Relaxed structures: In2GaAlO6

In In2GaAlO6, one Ga atom in 4 was replaced by Sn or Pb. All runs used one cell of 40 atoms, in which the atoms and the lattice relaxed.

Sn substituting for Ga in In2GaAlO6 (R3), 1 in 4, relaxed in PBE (VASP):
{"group": "R3", "cell": {"a": 10.628, "c": 13.914}, "sites": [["Al", "3a", 0, 0, 0.8504], ["Al", "9b", 0.1666, 0.8333, 0.1848], ["Ga", "9b", 0.0025, 0.5006, 0.3567], ["In", "3a", 0, 0, 0.1271], ["In", "3a", 0, 0, 0.6336], ["In", "9b", 0.0078, 0.505, 0.6322], ["In", "9b", 0.1677, 0.3369, 0.4722], ["O", "9b", 0.0012, 0.694, 0.5865], ["O", "9b", 0.0025, 0.1944, 0.5856], ["O", "9b", 0.0105, 0.8118, 0.0892], ["O", "9b", 0.0128, 0.314, 0.0885], ["O", "9b", 0.0204, 0.1635, 0.2499], ["O", "9b", 0.0217, 0.8668, 0.7568], ["O", "9b", 0.1682, 0.0305, 0.9201], ["O", "9b", 0.181, 0.6978, 0.0901], ["Sn", "3a", 0, 0, 0.3512]]}

Pb substituting for Ga in In2GaAlO6 (R3), 1 in 4, spin-polarized, relaxed in PBE (VASP):
{"group": "R3", "cell": {"a": 10.668, "c": 14.09}, "sites": [["Al", "3a", 0, 0, 0.8499], ["Al", "9b", 0.1637, 0.8299, 0.1865], ["Ga", "9b", 0.0013, 0.5026, 0.3575], ["In", "3a", 0, 0, 0.1358], ["In", "3a", 0, 0, 0.6352], ["In", "9b", 0.0085, 0.5033, 0.6351], ["In", "9b", 0.1682, 0.3401, 0.4745], ["O", "9b", 0.0028, 0.1908, 0.5817], ["O", "9b", 0.0034, 0.6918, 0.5891], ["O", "9b", 0.0075, 0.8155, 0.0882], ["O", "9b", 0.0103, 0.3168, 0.0833], ["O", "9b", 0.0186, 0.1708, 0.2437], ["O", "9b", 0.0212, 0.867, 0.7553], ["O", "9b", 0.1634, 0.6994, 0.0937], ["O", "9b", 0.1672, 0.0285, 0.9174], ["Pb", "3a", 0, 0, 0.3612]]}
